Relaxed structures: IrPdNi2Si2

In IrPdNi2Si2, every Pd atom was replaced by Co or Pt. Each began in the structure of IrPdNi2Si2, and the atoms and the lattice relaxed within its symmetry.

IrPdNi2Si2 (P4mm), relaxed in vdW-DF3-opt2 (Quantum ESPRESSO):
{"group": "P4mm", "cell": {"a": 3.506, "c": 6.087}, "sites": [["Ir", "1a", 0, 0, 0.3603], ["Ni", "2c", 0, 0.5, 0.9997], ["Pd", "1b", 0.5, 0.5, 0.6374], ["Si", "1a", 0, 0, 0.7517], ["Si", "1b", 0.5, 0.5, 0.2478]]}

IrCoNi2Si2 (P4mm), spin-polarized, relaxed in PBEsol (our DFT code):
{"group": "P4mm", "cell": {"a": 3.43, "c": 5.934}, "sites": [["Co", "1b", 0.5, 0.5, 0.6436], ["Ir", "1a", 0, 0, 0.3582], ["Ni", "2c", 0, 0.5, 0.9949], ["Si", "1a", 0, 0, 0.7444], ["Si", "1b", 0.5, 0.5, 0.2605]]}

IrCoNi2Si2 (P4mm), spin-polarized, relaxed in LDA (VASP):
{"group": "P4mm", "cell": {"a": 3.408, "c": 5.898}, "sites": [["Co", "1b", 0.5, 0.5, 0.6445], ["Ir", "1a", 0, 0, 0.3575], ["Ni", "2c", 0, 0.5, 0.9947], ["Si", "1a", 0, 0, 0.7449], ["Si", "1b", 0.5, 0.5, 0.2604]]}

IrCoNi2Si2 (P4mm), spin-polarized, relaxed in HSE06 (our DFT code):
{"group": "P4mm", "cell": {"a": 3.454, "c": 5.988}, "sites": [["Co", "1b", 0.5, 0.5, 0.6508], ["Ir", "1a", 0, 0, 0.3607], ["Ni", "2c", 0, 0.5, 0.9931], ["Si", "1a", 0, 0, 0.7454], ["Si", "1b", 0.5, 0.5, 0.2536]]}

IrPtNi2Si2 (P4mm), relaxed in PBEsol (our DFT code):
{"group": "P4mm", "cell": {"a": 3.506, "c": 6.015}, "sites": [["Ir", "1a", 0, 0, 0.3584], ["Ni", "2c", 0, 0.5, 0.0002], ["Pt", "1b", 0.5, 0.5, 0.6395], ["Si", "1a", 0, 0, 0.7501], ["Si", "1b", 0.5, 0.5, 0.2481]]}

IrPtNi2Si2 (P4mm), relaxed in vdW-DF3-opt2 (Quantum ESPRESSO):
{"group": "P4mm", "cell": {"a": 3.526, "c": 6.051}, "sites": [["Ir", "1a", 0, 0, 0.3591], ["Ni", "2c", 0, 0.5, 0.0001], ["Pt", "1b", 0.5, 0.5, 0.639], ["Si", "1a", 0, 0, 0.7502], ["Si", "1b", 0.5, 0.5, 0.248]]}

IrPtNi2Si2 (P4mm), relaxed in LDA (VASP):
{"group": "P4mm", "cell": {"a": 3.489, "c": 5.984}, "sites": [["Ir", "1a", 0, 0, 0.358], ["Ni", "2c", 0, 0.5, 0.0001], ["Pt", "1b", 0.5, 0.5, 0.64], ["Si", "1a", 0, 0, 0.7514], ["Si", "1b", 0.5, 0.5, 0.2469]]}

IrPtNi2Si2 (P4mm), relaxed in HSE06 (our DFT code):
{"group": "P4mm", "cell": {"a": 3.498, "c": 6.025}, "sites": [["Ir", "1a", 0, 0, 0.3606], ["Ni", "2c", 0, 0.5, 0.0001], ["Pt", "1b", 0.5, 0.5, 0.6377], ["Si", "1a", 0, 0, 0.7521], ["Si", "1b", 0.5, 0.5, 0.2461]]}

IrCoNi2Si2 (P4mm), held on the lattice of IrPdNi2Si2, spin-polarized, relaxed in r2SCAN (our DFT code):
{"group": "P4mm", "cell": {"a": 3.497, "c": 6.054}, "sites": [["Co", "1b", 0.5, 0.5, 0.6484], ["Ir", "1a", 0, 0, 0.3603], ["Ni", "2c", 0, 0.5, 0.9932], ["Si", "1a", 0, 0, 0.7447], ["Si", "1b", 0.5, 0.5, 0.2569]]}

IrCoNi2Si2 (P4mm), held on the lattice of IrPdNi2Si2, spin-polarized, relaxed in PBEsol (our DFT code):
{"group": "P4mm", "cell": {"a": 3.484, "c": 6.049}, "sites": [["Co", "1b", 0.5, 0.5, 0.6422], ["Ir", "1a", 0, 0, 0.3596], ["Ni", "2c", 0, 0.5, 0.995], ["Si", "1a", 0, 0, 0.745], ["Si", "1b", 0.5, 0.5, 0.2597]]}

IrCoNi2Si2 (P4mm), held on the lattice of IrPdNi2Si2, spin-polarized, relaxed in LDA (VASP):
{"group": "P4mm", "cell": {"a": 3.464, "c": 6.018}, "sites": [["Co", "1b", 0.5, 0.5, 0.6429], ["Ir", "1a", 0, 0, 0.359], ["Ni", "2c", 0, 0.5, 0.9948], ["Si", "1a", 0, 0, 0.7455], ["Si", "1b", 0.5, 0.5, 0.2596]]}

IrCoNi2Si2 (P4mm), held on the lattice of IrPdNi2Si2, spin-polarized, relaxed in HSE06 (our DFT code):
{"group": "P4mm", "cell": {"a": 3.477, "c": 6.06}, "sites": [["Co", "1b", 0.5, 0.5, 0.6508], ["Ir", "1a", 0, 0, 0.3617], ["Ni", "2c", 0, 0.5, 0.9929], ["Si", "1a", 0, 0, 0.7455], ["Si", "1b", 0.5, 0.5, 0.2528]]}
